Relaxed structures: Y2Pt4PbGa

The Ga and Pb atoms of Y2Pt4PbGa were arranged in different patterns on the sites that they share. All patterns used one cell of 24 atoms with 6 of these sites, and the atoms and the lattice relaxed.

Y2Pt4PbGa (P-3m1), relaxed in r2SCAN (VASP):
{"group": "P-3m1", "cell": {"a": 4.489, "c": 9.161}, "sites": [["Ga", "1b", 0, 0, 0.5], ["Pb", "1a", 0, 0, 0], ["Pt", "2d", "1/3", "2/3", 0.1049], ["Pt", "2d", "1/3", "2/3", 0.4221], ["Y", "2d", "1/3", "2/3", 0.7434]]}

Y2Pt4PbGa (P-3m1), relaxed in PBEsol (VASP):
{"group": "P-3m1", "cell": {"a": 4.472, "c": 8.996}, "sites": [["Ga", "1b", 0, 0, 0.5], ["Pb", "1a", 0, 0, 0], ["Pt", "2d", "1/3", "2/3", 0.1026], ["Pt", "2d", "1/3", "2/3", 0.421], ["Y", "2d", "1/3", "2/3", 0.7444]]}

Y2Pt4PbGa (P-31m), relaxed in PBEsol (VASP):
{"group": "P-31m", "cell": {"a": 7.775, "c": 8.895}, "sites": [["Ga", "1a", 0, 0, 0], ["Ga", "2d", "1/3", "2/3", 0.5], ["Pb", "1b", 0, 0, 0.5], ["Pb", "2c", "1/3", "2/3", 0], ["Pt", "6k", 0, 0.3142, 0.9066], ["Pt", "6k", 0, 0.3476, 0.5865], ["Y", "6k", 0, 0.3343, 0.2518]]}

Y2Pt4PbGa (P312), relaxed in PBEsol (VASP):
{"group": "P312", "cell": {"a": 7.767, "c": 8.915}, "sites": [["Ga", "1a", 0, 0, 0], ["Ga", "1b", 0, 0, 0.5], ["Ga", "1d", "1/3", "2/3", 0.5], ["Pb", "1c", "1/3", "2/3", 0], ["Pb", "1e", "2/3", "1/3", 0], ["Pb", "1f", "2/3", "1/3", 0.5], ["Pt", "6l", 0.0146, 0.3331, 0.5865], ["Pt", "6l", 0.3141, 0, 0.9068], ["Y", "6l", 0.3347, 0.0001, 0.2519]]}
